Relaxed structures: NbMo3C2N2

Biaxial strain was applied to NbMo3C2N2 in the (0001) plane. Positive strain is tensile. The atoms and the rest of the lattice relaxed, so that the only stress is the imposed one.

NbMo3C2N2 (P3m1), relaxed in r2SCAN+D3(BJ):
{"group": "P3m1", "cell": {"a": 2.892, "c": 11.402}, "sites": [["C", "1b", "1/3", "2/3", 0.6324], ["C", "1b", "1/3", "2/3", 0.8766], ["Mo", "1a", 0, 0, 0.2465], ["Mo", "1a", 0, 0, 0.752], ["Mo", "1a", 0, 0, 0.9977], ["N", "1c", "2/3", "1/3", 0.1299], ["N", "1c", "2/3", "1/3", 0.3641], ["Nb", "1a", 0, 0, 0.5008]]}

NbMo3C2N2 (P3m1), +1.2% biaxial strain in the (0001) plane, relaxed in r2SCAN:
{"group": "P3m1", "cell": {"a": 2.94, "c": 11.363}, "sites": [["C", "1b", "1/3", "2/3", 0.6321], ["C", "1b", "1/3", "2/3", 0.8768], ["Mo", "1a", 0, 0, 0.2464], ["Mo", "1a", 0, 0, 0.7521], ["Mo", "1a", 0, 0, 0.9978], ["N", "1c", "2/3", "1/3", 0.1299], ["N", "1c", "2/3", "1/3", 0.3643], ["Nb", "1a", 0, 0, 0.5008]]}

NbMo3C2N2 (P3m1), +1.2% biaxial strain in the (0001) plane, relaxed in PBE:
{"group": "P3m1", "cell": {"a": 2.945, "c": 11.395}, "sites": [["C", "1b", "1/3", "2/3", 0.632], ["C", "1b", "1/3", "2/3", 0.8765], ["Mo", "1a", 0, 0, 0.2465], ["Mo", "1a", 0, 0, 0.752], ["Mo", "1a", 0, 0, 0.9977], ["N", "1c", "2/3", "1/3", 0.1298], ["N", "1c", "2/3", "1/3", 0.3648], ["Nb", "1a", 0, 0, 0.5008]]}

NbMo3C2N2 (P3m1), +1.2% biaxial strain in the (0001) plane, relaxed in r2SCAN+D3(BJ):
{"group": "P3m1", "cell": {"a": 2.927, "c": 11.336}, "sites": [["C", "1b", "1/3", "2/3", 0.6321], ["C", "1b", "1/3", "2/3", 0.8767], ["Mo", "1a", 0, 0, 0.2464], ["Mo", "1a", 0, 0, 0.7521], ["Mo", "1a", 0, 0, 0.9979], ["N", "1c", "2/3", "1/3", 0.1298], ["N", "1c", "2/3", "1/3", 0.3644], ["Nb", "1a", 0, 0, 0.5007]]}

NbMo3C2N2 (P3m1), +2.4% biaxial strain in the (0001) plane, relaxed in r2SCAN:
{"group": "P3m1", "cell": {"a": 2.974, "c": 11.296}, "sites": [["C", "1b", "1/3", "2/3", 0.6318], ["C", "1b", "1/3", "2/3", 0.8769], ["Mo", "1a", 0, 0, 0.2462], ["Mo", "1a", 0, 0, 0.7521], ["Mo", "1a", 0, 0, 0.998], ["N", "1c", "2/3", "1/3", 0.1297], ["N", "1c", "2/3", "1/3", 0.3647], ["Nb", "1a", 0, 0, 0.5006]]}

NbMo3C2N2 (P3m1), +2.4% biaxial strain in the (0001) plane, relaxed in PBE:
{"group": "P3m1", "cell": {"a": 2.98, "c": 11.331}, "sites": [["C", "1b", "1/3", "2/3", 0.6318], ["C", "1b", "1/3", "2/3", 0.8766], ["Mo", "1a", 0, 0, 0.2464], ["Mo", "1a", 0, 0, 0.752], ["Mo", "1a", 0, 0, 0.9979], ["N", "1c", "2/3", "1/3", 0.1297], ["N", "1c", "2/3", "1/3", 0.365], ["Nb", "1a", 0, 0, 0.5006]]}

NbMo3C2N2 (P3m1), +2.4% biaxial strain in the (0001) plane, relaxed in r2SCAN+D3(BJ):
{"group": "P3m1", "cell": {"a": 2.962, "c": 11.269}, "sites": [["C", "1b", "1/3", "2/3", 0.6318], ["C", "1b", "1/3", "2/3", 0.8769], ["Mo", "1a", 0, 0, 0.2463], ["Mo", "1a", 0, 0, 0.7521], ["Mo", "1a", 0, 0, 0.9981], ["N", "1c", "2/3", "1/3", 0.1296], ["N", "1c", "2/3", "1/3", 0.3648], ["Nb", "1a", 0, 0, 0.5005]]}

NbMo3C2N2 (P3m1), +3.6% biaxial strain in the (0001) plane, relaxed in r2SCAN:
{"group": "P3m1", "cell": {"a": 3.009, "c": 11.23}, "sites": [["C", "1b", "1/3", "2/3", 0.6314], ["C", "1b", "1/3", "2/3", 0.8771], ["Mo", "1a", 0, 0, 0.2461], ["Mo", "1a", 0, 0, 0.7521], ["Mo", "1a", 0, 0, 0.9982], ["N", "1c", "2/3", "1/3", 0.1296], ["N", "1c", "2/3", "1/3", 0.3652], ["Nb", "1a", 0, 0, 0.5003]]}

NbMo3C2N2 (P3m1), +3.6% biaxial strain in the (0001) plane, relaxed in PBE:
{"group": "P3m1", "cell": {"a": 3.015, "c": 11.267}, "sites": [["C", "1b", "1/3", "2/3", 0.6314], ["C", "1b", "1/3", "2/3", 0.8767], ["Mo", "1a", 0, 0, 0.2463], ["Mo", "1a", 0, 0, 0.7521], ["Mo", "1a", 0, 0, 0.998], ["N", "1c", "2/3", "1/3", 0.1296], ["N", "1c", "2/3", "1/3", 0.3655], ["Nb", "1a", 0, 0, 0.5004]]}

NbMo3C2N2 (P3m1), +3.6% biaxial strain in the (0001) plane, relaxed in r2SCAN+D3(BJ):
{"group": "P3m1", "cell": {"a": 2.996, "c": 11.203}, "sites": [["C", "1b", "1/3", "2/3", 0.6314], ["C", "1b", "1/3", "2/3", 0.877], ["Mo", "1a", 0, 0, 0.2462], ["Mo", "1a", 0, 0, 0.7522], ["Mo", "1a", 0, 0, 0.9983], ["N", "1c", "2/3", "1/3", 0.1295], ["N", "1c", "2/3", "1/3", 0.3653], ["Nb", "1a", 0, 0, 0.5003]]}

NbMo3C2N2 (P3m1), +3.6% biaxial strain in the (0001) plane, other dimensions held, relaxed in r2SCAN:
{"group": "P3m1", "cell": {"a": 3.009, "c": 11.427}, "sites": [["C", "1b", "1/3", "2/3", 0.632], ["C", "1b", "1/3", "2/3", 0.8771], ["Mo", "1a", 0, 0, 0.2461], ["Mo", "1a", 0, 0, 0.752], ["Mo", "1a", 0, 0, 0.9974], ["N", "1c", "2/3", "1/3", 0.1304], ["N", "1c", "2/3", "1/3", 0.3642], ["Nb", "1a", 0, 0, 0.5009]]}

NbMo3C2N2 (P3m1), +3.6% biaxial strain in the (0001) plane, other dimensions held, relaxed in PBE:
{"group": "P3m1", "cell": {"a": 3.015, "c": 11.46}, "sites": [["C", "1b", "1/3", "2/3", 0.6319], ["C", "1b", "1/3", "2/3", 0.8768], ["Mo", "1a", 0, 0, 0.2463], ["Mo", "1a", 0, 0, 0.7519], ["Mo", "1a", 0, 0, 0.9973], ["N", "1c", "2/3", "1/3", 0.1304], ["N", "1c", "2/3", "1/3", 0.3646], ["Nb", "1a", 0, 0, 0.5009]]}

NbMo3C2N2 (P3m1), +3.6% biaxial strain in the (0001) plane, other dimensions held, relaxed in r2SCAN+D3(BJ):
{"group": "P3m1", "cell": {"a": 2.996, "c": 11.402}, "sites": [["C", "1b", "1/3", "2/3", 0.632], ["C", "1b", "1/3", "2/3", 0.8771], ["Mo", "1a", 0, 0, 0.2461], ["Mo", "1a", 0, 0, 0.752], ["Mo", "1a", 0, 0, 0.9975], ["N", "1c", "2/3", "1/3", 0.1302], ["N", "1c", "2/3", "1/3", 0.3642], ["Nb", "1a", 0, 0, 0.5008]]}
